Relaxed structures: CaCl2

In CaCl2, one Ca atom in 8 was replaced by Na, Y or Bi. All runs used one cell of 24 atoms, in which the atoms and the lattice relaxed.

CaCl2 (Pnnm), relaxed in r2SCAN (VASP):
{"group": "Pnnm", "cell": {"a": 6.314, "b": 6.469, "c": 4.169}, "sites": [["Ca", "2a", 0, 0, 0], ["Cl", "4g", 0.2154, 0.1795, 0.5]]}

Na substituting for Ca in CaCl2 (Pnnm), 1 in 8, relaxed in PBEsol (GPAW):
{"group": "C2/m", "cell": {"a": 12.69, "b": 16.506, "c": 8.965, "beta": 134.94}, "sites": [["Ca", "2d", 0, 0.5, 0.5], ["Ca", "4g", 0, 0.1256, 0], ["Ca", "4g", 0, 0.3776, 0], ["Ca", "4h", 0, 0.2478, 0.5], ["Cl", "4i", 0.196, 0.5, 0.1831], ["Cl", "4i", 0.1973, 0, 0.1845], ["Cl", "8j", 0.0115, 0.3748, 0.3154], ["Cl", "8j", 0.0131, 0.1278, 0.312], ["Cl", "8j", 0.1971, 0.2511, 0.1852], ["Na", "2c", 0, 0, 0.5]]}

Y substituting for Ca in CaCl2 (Pnnm), 1 in 8, spin-polarized, relaxed in PBEsol (GPAW):
{"group": "C2/m", "cell": {"a": 12.339, "b": 16.275, "c": 8.921, "beta": 133.6}, "sites": [["Ca", "2d", 0, 0.5, 0.5], ["Ca", "4g", 0, 0.1269, 0], ["Ca", "4g", 0, 0.3759, 0], ["Ca", "4h", 0, 0.2457, 0.5], ["Cl", "4i", 0.0364, 0, 0.8348], ["Cl", "4i", 0.0386, 0.5, 0.8391], ["Cl", "8j", 0.0373, 0.2503, 0.8388], ["Cl", "8j", 0.1987, 0.3741, 0.6649], ["Cl", "8j", 0.201, 0.1225, 0.6615], ["Y", "2c", 0, 0, 0.5]]}

Bi substituting for Ca in CaCl2 (Pnnm), 1 in 8, spin-polarized, relaxed in PBEsol (GPAW) (doubtful):
{"group": "P-1", "cell": {"a": 8.893, "b": 8.986, "c": 10.481, "alpha": 113.81, "beta": 115.0, "gamma": 90.22}, "sites": [["Bi", "1f", 0.5, 0, 0.5], ["Ca", "1g", 0, 0.5, 0.5], ["Ca", "2i", 0.1291, 0.1272, 0.7583], ["Ca", "2i", 0.2419, 0.7398, 0.9852], ["Ca", "2i", 0.3749, 0.3657, 0.2494], ["Cl", "2i", 0.0551, 0.2217, 0.0018], ["Cl", "2i", 0.1212, 0.4238, 0.7466], ["Cl", "2i", 0.1226, 0.8148, 0.7371], ["Cl", "2i", 0.1912, 0.0038, 0.4997], ["Cl", "2i", 0.3062, 0.4958, 0.4999], ["Cl", "2i", 0.3456, 0.6325, 0.2013], ["Cl", "2i", 0.3732, 0.0527, 0.2383], ["Cl", "2i", 0.4471, 0.2291, 0.0016]]}

Bi substituting for Ca in CaCl2 (Pnnm), 1 in 8, spin-polarized, relaxed in r2SCAN (VASP):
{"group": "P-1", "cell": {"a": 8.997, "b": 9.093, "c": 10.579, "alpha": 113.85, "beta": 115.0, "gamma": 90.25}, "sites": [["Bi", "1f", 0.5, 0, 0.5], ["Ca", "1g", 0, 0.5, 0.5], ["Ca", "2i", 0.1289, 0.1268, 0.7579], ["Ca", "2i", 0.2417, 0.7396, 0.9852], ["Ca", "2i", 0.3744, 0.365, 0.2488], ["Cl", "2i", 0.0543, 0.2203, 0.0014], ["Cl", "2i", 0.1197, 0.4232, 0.7462], ["Cl", "2i", 0.1239, 0.815, 0.7372], ["Cl", "2i", 0.1922, 0.0042, 0.4995], ["Cl", "2i", 0.3062, 0.4944, 0.5004], ["Cl", "2i", 0.3406, 0.6293, 0.1986], ["Cl", "2i", 0.3746, 0.053, 0.2389], ["Cl", "2i", 0.4474, 0.2309, 0.001]]}
